Relaxed structures: Ca2ZnN2

In Ca2ZnN2, a fraction x of the Ca atoms was replaced by Sr. Every composition used one cell of 10 atoms with 4 of these sites, and the atoms and the lattice relaxed.

Ca2ZnN2 (I4/mmm), relaxed in optB88-vdW (CP2K):
{"group": "I4/mmm", "cell": {"a": 3.58, "c": 12.647}, "sites": [["Ca", "4e", 0, 0, 0.3368], ["N", "4e", 0, 0, 0.1467], ["Zn", "2a", 0, 0, 0]]}

SrCaZnN2 (Cmcm), relaxed in optB88-vdW (CP2K):
{"group": "Cmcm", "cell": {"a": 5.304, "b": 12.768, "c": 5.277}, "sites": [["Ca", "4c", 0, 0.0871, 0.25], ["N", "4c", 0, 0.0979, 0.75], ["N", "4c", 0, 0.3886, 0.75], ["Sr", "4c", 0, 0.4092, 0.25], ["Zn", "4c", 0, 0.2439, 0.75]]}

Sr2ZnN2 (I4/mmm), relaxed in optB88-vdW (CP2K):
{"group": "I4/mmm", "cell": {"a": 3.871, "c": 12.902}, "sites": [["N", "4e", 0, 0, 0.1439], ["Sr", "4e", 0, 0, 0.3418], ["Zn", "2a", 0, 0, 0]]}
